Orthorhombic BaTeSe from first principles

The starting structure is a calculated one from the Alexandria database (agm002019603).

How was it computed?
r2SCAN: meta-GGA DFT (our DFT code), gave the structure
PBEsol: plane-wave DFT (our DFT code), relaxed for itself
PET-MAD-S 1.6: machine-learned potential, relaxed for itself

Computing times, on virtual CPUs of a shared AMD EPYC server
Method | k-points | One run
r2SCAN (our DFT code) | 9×9×9 | 3.7 min on 1 CPU
r2SCAN (VASP) | 9×9×9 | not given
PBEsol (our DFT code) | 9×9×9 | 4.2 min on 1 CPU
MS-B86bl (VASP) | 9×9×9 | not given
r2SCAN+SOC (our DFT code) | 9×9×9 | 1.9 min on 4 CPUs
HISS (our DFT code) | 9×9×9 | 82 s on 16 CPUs
HSE06 (our DFT code) | 9×9×9 | 72 s on 16 CPUs
PET-MAD-S 1.6 | n/a | under 1 s on 1 CPU
One run is the wall time to compute the 6-atom cell from scratch, at fixed geometry with those k-points, plus any analysis of its bands, orbitals and charges, which differs between methods.

The density of states is a broadened average over interpolated bands, and can be 20% or more from the value at the Fermi level itself.

What does the calculation predict?
Property | Method and value
Formation energy (eV/atom) | r2SCAN gives −1.490, PBEsol gives −1.288, PET-MAD-S 1.6 gives −1.507
Volume per atom (Å³) | r2SCAN gives 36.07, PBEsol gives 34.26, PET-MAD-S 1.6 gives 36.07
Density of states at E_F (states/eV per atom) | r2SCAN gives 0.19, PBEsol gives 0.18

It has no band gap in r2SCAN, and the states at the Fermi level are mainly Te p and Se p. It has none in HISS or HSE06 either.

What is known of its stability?
At 0 K, PBEsol finds a vibration that is very soft or unstable.

Where are the atoms?
The crystal is orthorhombic, Imm2 (No. 44), with a = 4.468 Å, b = 5.517 Å, c = 17.559 Å. Its sites are Se 2a (0, 0, 0.8086), 2b (1/2, 0, 0.1441); Te 2a (0, 0, 0.4769), 2a (0, 0, 0.6515); Ba 2a (0, 0, 0.0001), 2a (0, 0, 0.2818).